Computed properties of ScAg2GaS4 (P1)

ScAg2GaS4 was derived from ScAg2GaS4 (I-4) by rearranging the Sc and Ga atoms into a pattern of space group P1.

How was it computed?
The geometry is from r2SCAN (VASP, 450 eV cutoff). Single-point runs followed with the hybrid HSE06 (VASP).

Computing times, on virtual CPUs of a shared Intel Xeon server
Method | k-points | One run
r2SCAN (VASP) | 3×3×3 | not given
r2SCAN (GPAW) | 3×3×3 | 25 min on 8 CPUs
TASK (GPAW) | 3×3×3 | 25 min on 8 CPUs
HSE06 (VASP) | 2×2×2 | not given
One run is the wall time to compute the 24-atom cell from scratch, at fixed geometry with those k-points, plus any analysis of its bands, orbitals and charges, which differs between methods.

The formation energy's elemental references include the S8 molecule.

Where are the atoms?
The crystal is triclinic (P1). Its primitive cell in fractional coordinates:
a, b, c = 6.778, 6.875, 12.926 Å; α, β, γ = 79.13°, 100.58°, 72.99°
S 0.101 0.6361 0.9771
S 0.4393 0.2745 0.6588
S 0.7968 0.9513 0.3178
S 0.0126 0.2422 0.8294
S 0.3339 0.8887 0.4763
S 0.6752 0.5737 0.1586
S 0.9408 0.7898 0.6753
S 0.2593 0.4887 0.3265
S 0.604 0.122 0.0167
S 0.5514 0.6896 0.8302
S 0.8624 0.3668 0.5037
S 0.2258 0.0275 0.1759
Sc 0.4863 0.5042 0.9962
Sc 0.8192 0.1669 0.6697
Sc 0.2284 0.257 0.4885
Ga 0.1558 0.836 0.3218
Ga 0.9018 0.5894 0.827
Ga 0.5789 0.9132 0.1701
Ag 0.989 0.0102 0.0021
Ag 0.3247 0.6629 0.6541
Ag 0.6515 0.3311 0.3292
Ag 0.4103 0.0693 0.8411
Ag 0.7376 0.7614 0.4952
Ag 0.0647 0.4266 0.1517

What does the calculation predict?
Property | Method and value
Band gap (eV) | r2SCAN gives 2.15, HSE06 gives 2.89
Formation energy (eV/atom) | r2SCAN gives −0.963
Volume per atom (Å³) | r2SCAN gives 22.79
Harmonic-mean electron mass (m_e) | r2SCAN gives 0.377

In r2SCAN the gap is indirect; the valence edge is mainly Ag d and S p.

What is known of its stability?
At 0 K, the machine-learned potential PET-MAD-S 1.6 finds no imaginary vibration at the zone centre.